Computed properties of CoFeNi6 (Fm-3m)

This crystal was built from MnFeNi6 (Fm-3m; itself made from Ni3Fe by substitution) by replacing Mn by Co.

The geometry is from PBEsol (VASP, 500 eV cutoff) under symmetry constraints. Values from the machine-learned potential PET-OMat-S follow a separate relaxation.

Computing times, on virtual CPUs of a shared server
Method | k-points | One run
PBEsol (VASP) | 9×9×9 | 2.7 min on 4 CPUs
PET-OMat-S | n/a | 1.1 s on 1 CPU
One run is the wall time to compute the 8-atom cell from scratch, at fixed geometry with those k-points, plus any analysis of its bands, orbitals and charges, which differs between methods.

The density of states is a broadened average over interpolated bands, and can be 20% or more from the value at the Fermi level itself. The spins were started parallel, and another order may lie lower.

data_CoFeNi6
_symmetry_space_group_name_H-M 'Fm-3m'
_symmetry_Int_Tables_number 225
_cell_length_a 6.951
_cell_length_b 6.951
_cell_length_c 6.951
_cell_angle_alpha 90
_cell_angle_beta 90
_cell_angle_gamma 90
loop_
_atom_site_label
_atom_site_fract_x
_atom_site_fract_y
_atom_site_fract_z
Co1 0 0 0.5
Fe1 0 0 0
Ni1 0 0.25 0.25

At 0 K, PET-OMat-S finds no imaginary vibration in a supercell of 64 atoms.

Property | Method and value
Formation energy (eV/atom) | PBEsol gives −0.027, PET-OMat-S gives −0.035
Spin moment per atom (μB) | PBEsol gives 1.01
Volume per atom (Å³) | PBEsol gives 10.49, PET-OMat-S gives 10.88
Bulk modulus (GPa) | PET-OMat-S gives 169
Density of states at E_F (states/eV per atom) | PBEsol gives 1.21

It has no band gap in PBEsol, and the states at the Fermi level are mainly Ni d and Co d.